Zr3RhZn3Ge2 (P-62m)

Zr3RhZn3Ge2 was modelled from Zr3RhGa3Ge2 (P-62m) by replacing Ga by Zn.

Method
The geometry is from r2SCAN (our DFT code, 500 eV cutoff) under symmetry constraints. Single-point runs followed with the hybrid HSE06 (our DFT code) and the hybrid HSEsol+SOC (our DFT code). Values from PBEsol (our DFT code) follow a separate relaxation.

Computing times, on virtual CPUs of a shared AMD EPYC server
Method | k-points | One run
r2SCAN (our DFT code) | 5×5×8 | 47 s on 1 CPU
r2SCAN (GPAW) | 5×5×8 | not given
PBEsol (our DFT code) | 5×5×8 | 35 s on 1 CPU
r2SCAN+SOC (our DFT code) | 5×5×8 | 59 s on 2 CPUs
HSEsol+SOC (our DFT code) | 5×5×8 | 5.3 min on 16 CPUs
HSE06 (our DFT code) | 5×5×8 | 45 s on 6 CPUs
One run is the wall time to compute the 9-atom cell from scratch, at fixed geometry with those k-points, plus any analysis of its bands, orbitals and charges, which differs between methods.

The resistivity is only the part that phonons cause in a perfect, ordered crystal, by the Boltzmann equation with harmonic phonons and no thermal expansion. In tests, half of 74 compounds measured 1.1 to 2 times r2SCAN's value, or 1.2 to 2.1 times PBEsol's, in part from their defects. A quarter measured more, carbides often several times as much, and a few about a third less than was computed. The mean over directions is the inverse of the mean conductivity, and is near a polycrystal's value. HSE06 tends to make a metal's bands too wide and its moments too large, so a GGA is often nearer to measurement. HSEsol+SOC tends to make a metal's bands too wide and its moments too large, so a GGA is often nearer to measurement. HSEsol is HSE06's screened hybrid on PBEsol in place of PBE. The density of states is a broadened average over interpolated bands, and can be 20% or more from the value at the Fermi level itself.

Structure
The crystal is hexagonal, P-62m (No. 189), with a = 6.608 Å, c = 4.054 Å. Its sites are Zn 3g (0, 0.7597, 1/2); Ge 2d (1/3, 2/3, 1/2); Zr 3f (0, 0.4064, 0); Rh 1a (0, 0, 0).

Properties
Property | Method and value
Formation energy (eV/atom) | r2SCAN gives −0.701, PBEsol gives −0.679
Volume per atom (Å³) | r2SCAN gives 17.04, PBEsol gives 16.65
Resistivity from phonons at 300 K (mean over directions), in μΩ cm | PBEsol gives 36.5
Bulk modulus (GPa) | PBEsol gives 138
Density of states at E_F (states/eV per atom) | r2SCAN gives 0.29, HSE06 gives 0.22, PBEsol gives 0.34, HSEsol+SOC gives 0.22
Shear modulus (GPa) | PBEsol gives 76

It has no band gap in r2SCAN. It has none in HSEsol+SOC or HSE06 either.

Stability
At 0 K, PBEsol finds no imaginary vibration in a supercell of 108 atoms.